Magnetic moments of Rb2CrW5O18 (Cmmm)

The starting structure is that of RbW3O9 (P2), with the W on one of its sites replaced by Cr.

Method
VASP relaxed the atoms and the lattice in PBE+U, with PBE PAW potentials (O, Cr_pv, Rb_sv, W_sv), a 520 eV cutoff, Gaussian smearing of 0.05 eV, U = 3.7 eV on Cr d, U = 6.2 eV on W d and 4×3×4 k-points along the computed cell's own vectors. r2SCAN was run once at that geometry, with no U, from the same starting spins. Its potential for Cr has the 3p shell in the core. The spins are collinear and spin–orbit coupling is left out, so no moment has an orbital part. An atom's moment is the part within a sphere round it, so the atoms' moments needn't add up to the cell's. In a test, such moments on V to Ni lay typically 0.2 to 0.4 μB from measured ordered moments.

Computing times, on virtual CPUs of a shared Intel Xeon server
Method | k-points | Work | Runs | Total CPU time
PBE+U (VASP) | 4×3×4 | 1 cell of 26 atoms, relaxed | 3 | 1.8 h
r2SCAN (VASP) | 4×3×4 | 1 cell of 26 atoms, fixed geometry | 1 | 81 min
A total includes any relaxation, mostly from another method's geometry, and further runs for band edges, spin states, other properties or references, whose cells and meshes can differ.

The PBE+U formation energy is against the pure elements, each relaxed by the same method but with no U on Cr or W. It includes the fitted corrections of Wang et al. (2021) that the Materials Project uses: −0.687 eV for each O, −1.999 eV for each Cr and −4.438 eV for each W. In a test on known compounds, such values lay typically 0.05 eV per atom from measured enthalpies, and over 0.18 in one case of ten. It doesn't show whether the crystal is stable against other compounds.

Structure
The crystal is orthorhombic (Cmmm). Its 26-atom cell in POSCAR format:
Rb2CrW5O18
1.0
7.4589 0 0.0134
0 7.7106 0
-3.6991 0 6.477
O Cr Rb W
18 1 2 5
Direct
0.5 0.497 0
0 0.0027 0.5
0 0.0029 0
0 0.4968 0
0 0.497 0.5
0.5 0.0027 0
0.0817 0.2498 0.2924
0.2903 0.7498 0.0748
0.7058 0.7498 0.2942
0.9183 0.2498 0.7076
0.2924 0.2498 0.0817
0.7097 0.7498 0.9252
0.0748 0.7498 0.2903
0.2942 0.7498 0.7058
0.9252 0.7498 0.7097
0.7076 0.2498 0.9183
0.7101 0.2498 0.2899
0.2899 0.2498 0.7101
0 0.7498 0
0.5 0.5134 0.5
0.5 0.9863 0.5
0 0.7498 0.5
0.5 0.2498 0
0 0.2498 0
0 0.2498 0.5
0.5 0.7498 0

Spin moments in μB, in the same order of atoms:
PBE+U: 0.00 0.00 −0.06 −0.06 0.00 0.00 0.00 −0.03 0.00 0.00 0.00 −0.03 −0.03 0.00 −0.03 0.00 0.00 0.00 2.11 0.00 0.00 0.02 0.01 0.03 0.01 0.02
r2SCAN: 0.00 0.00 0.02 0.02 0.00 0.00 0.00 −0.05 −0.02 0.00 0.00 −0.05 −0.05 −0.02 −0.05 0.00 0.00 0.00 1.98 0.00 0.00 0.04 0.02 0.04 0.02 0.04

Results
Net spin moment of the 26-atom cell: PBE+U gives 2.00 μB, r2SCAN gives 2.00 μB
Formation energy: PBE+U gives −2.220 eV/atom
Volume: PBE+U gives 14.34 Å³ per atom

In PBE+U the state given has parallel spins, and a gap at the computed k-points. Its spins started with sizes of 4 μB on Cr and 0.6 μB on W. The crystal was relaxed from a start with parallel spins. No other order was tried, so the true one is left open. The relaxation kept the symmetry of the atoms and their starting spins. Any distortions of under 0.02 Å were then averaged out. The crystal started in the space group P2 and ended in Cmmm.